Computed properties of MgBe3Se4 (P63mc)

This crystal was modelled from MgSe (P63mc) by replacing 75% of the Mg by Be in an ordered pattern.

VASP relaxed the cell in r2SCAN, with PBE PAW potentials (Be, Mg, Se), a 450 eV cutoff, Gaussian smearing of 0.02 eV. That geometry also served for the hybrid HSE06 (VASP).

Computing times, on virtual CPUs of a shared Intel Xeon server
Method | k-points | One run
r2SCAN (VASP) | 4×4×4 | 3.5 min on 1 CPU
mBEEF (VASP) | 4×4×4 | 3.7 min on 1 CPU
r2SCANh (VASP) | 2×2×2 | 2.9 min on 1 CPU
HSE06 (VASP) | 2×2×2 | 5.7 min on 1 CPU
One run is the wall time to compute the 16-atom cell from scratch, at fixed geometry with those k-points, plus any analysis of its bands, orbitals and charges, which differs between methods.

For the thermal conductivity, force constants were fitted to randomly displaced supercells, with k-meshes of their own, for the phonons' Boltzmann equation with three-phonon, four-phonon and isotope scattering. The crystal is perfect, ordered and at its 0 K volume, and conduction and scattering by electrons are left out. With r2SCAN or PBEsol, half of about 90 measured crystals came within a fifth and nine in ten within a factor of 2, not counting the softest and most anharmonic, for which no value is given. Where no program gave Born charges under r2SCAN, PBEsol's were used, which in eleven tests changed a value by up to 4%. A random alloy can conduct several times less than an ordered one, and tens of times less if its masses differ widely. A learned potential lacks long-range dipole forces, and is typically 10 to 25% from DFT.

The crystal is hexagonal, P63mc (No. 186), with a = 7.586 Å, c = 6.217 Å. Its sites are Be 6c (0.3232, 0.1616, 0.001); Mg 2b (1/3, 2/3, 0.005); Se 6c (0.3093, 0.1547, 0.364), 2b (1/3, 2/3, 0.412).

Property | Method and value
Band gap (eV) | r2SCAN gives 3.76, HSE06 gives 4.16
Formation energy (eV/atom) | r2SCAN gives −1.016
Volume per atom (Å³) | r2SCAN gives 19.36
Mean lattice thermal conductivity at 300 K (W/(m K)) | r2SCAN gives 21.9

In r2SCAN the gap is indirect; the valence edge is mainly Se p; the conduction edge is mainly Be p, Be s and Se s.

At 0 K, r2SCAN finds no imaginary vibration at the zone centre. Its r2SCAN energy of mixing from MgSe and BeSe in the P63mc structure is +53 meV/atom.